Relaxed structures: K2FeSe2O6

In K2FeSe2O6, every K atom was replaced by Rb, Ag or Cs. Each began in the structure of K2FeSe2O6, and the atoms and the lattice relaxed within its symmetry.

K2FeSe2O6 (R-3m), spin-polarized, relaxed in r2SCAN (our DFT code):
{"group": "R-3m", "cell": {"a": 5.579, "c": 18.394}, "sites": [["Fe", "3b", 0, 0, 0.5], ["K", "6c", 0, 0, 0.3074], ["O", "18h", 0.0128, 0.5064, 0.7594], ["Se", "6c", 0, 0, 0.1314]]}

K2FeSe2O6 (R-3m), spin-polarized, relaxed in B3LYP (VASP):
{"group": "R-3m", "cell": {"a": 5.671, "c": 18.743}, "sites": [["Fe", "3b", 0, 0, 0.5], ["K", "6c", 0, 0, 0.3082], ["O", "18h", 0.0159, 0.5079, 0.76], ["Se", "6c", 0, 0, 0.1311]]}

Ag2FeSe2O6 (R-3m), spin-polarized, not the ground state, unstable to distortion according to a learned potential, relaxed in r2SCAN (our DFT code):
{"group": "R-3m", "cell": {"a": 5.567, "c": 16.426}, "sites": [["Ag", "6c", 0, 0, 0.3052], ["Fe", "3b", 0, 0, 0.5], ["O", "18h", 0.0107, 0.5054, 0.7544], ["Se", "6c", 0, 0, 0.1305]]}

Cs2FeSe2O6 (R-3m), spin-polarized, relaxed in r2SCAN (our DFT code):
{"group": "R-3m", "cell": {"a": 5.689, "c": 20.774}, "sites": [["Cs", "6c", 0, 0, 0.3017], ["Fe", "3b", 0, 0, 0.5], ["O", "18h", 0.0179, 0.5089, 0.7689], ["Se", "6c", 0, 0, 0.1367]]}

Cs2FeSe2O6 (R-3m), spin-polarized, relaxed in B3LYP (VASP):
{"group": "R-3m", "cell": {"a": 5.78, "c": 21.369}, "sites": [["Cs", "6c", 0, 0, 0.2998], ["Fe", "3b", 0, 0, 0.5], ["O", "18h", 0.0211, 0.5105, 0.7697], ["Se", "6c", 0, 0, 0.1364]]}

Rb2FeSe2O6 (R-3m), held on the lattice of K2FeSe2O6, spin-polarized, relaxed in PBEsol (our DFT code):
{"group": "R-3m", "cell": {"a": 5.552, "c": 18.352}, "sites": [["Fe", "3b", 0, 0, 0.5], ["O", "18h", 0.0101, 0.505, 0.7612], ["Rb", "6c", 0, 0, 0.3069], ["Se", "6c", 0, 0, 0.1341]]}

Rb2FeSe2O6 (R-3m), held on the lattice of K2FeSe2O6, spin-polarized, relaxed in r2SCAN (our DFT code):
{"group": "R-3m", "cell": {"a": 5.579, "c": 18.394}, "sites": [["Fe", "3b", 0, 0, 0.5], ["O", "18h", 0.0143, 0.5071, 0.7612], ["Rb", "6c", 0, 0, 0.3073], ["Se", "6c", 0, 0, 0.1336]]}
